Relaxed structures: NiSb2

Biaxial strain was applied to NiSb2 in the (001) plane. Positive strain is tensile. The atoms and the rest of the lattice relaxed, so that the only stress is the imposed one.

NiSb2 (Pnnm), -2.4% biaxial strain in the (001) plane, relaxed in PBE (VASP):
{"group": "Pnnm", "cell": {"a": 5.096, "b": 6.216, "c": 3.977}, "sites": [["Ni", "2a", 0, 0, 0], ["Sb", "4g", 0.2256, 0.3588, 0]]}

NiSb2 (Pnnm), -1.2% biaxial strain in the (001) plane, relaxed in PBE (VASP):
{"group": "Pnnm", "cell": {"a": 5.158, "b": 6.293, "c": 3.935}, "sites": [["Ni", "2a", 0, 0, 0], ["Sb", "4g", 0.223, 0.3585, 0]]}

NiSb2 (Pnnm), +1.2% biaxial strain in the (001) plane, relaxed in PBE (VASP):
{"group": "Pnnm", "cell": {"a": 5.284, "b": 6.446, "c": 3.851}, "sites": [["Ni", "2a", 0, 0, 0], ["Sb", "4g", 0.2179, 0.3582, 0]]}

NiSb2 (Pnnm), +2.4% biaxial strain in the (001) plane, relaxed in PBE (VASP):
{"group": "Pnnm", "cell": {"a": 5.346, "b": 6.522, "c": 3.799}, "sites": [["Ni", "2a", 0, 0, 0], ["Sb", "4g", 0.2149, 0.3579, 0]]}

NiSb2 (Pnnm), +2.4% biaxial strain in the (001) plane, other dimensions held, relaxed in PBE (VASP):
{"group": "Pnnm", "cell": {"a": 5.346, "b": 6.522, "c": 3.896}, "sites": [["Ni", "2a", 0, 0, 0], ["Sb", "4g", 0.2181, 0.359, 0]]}
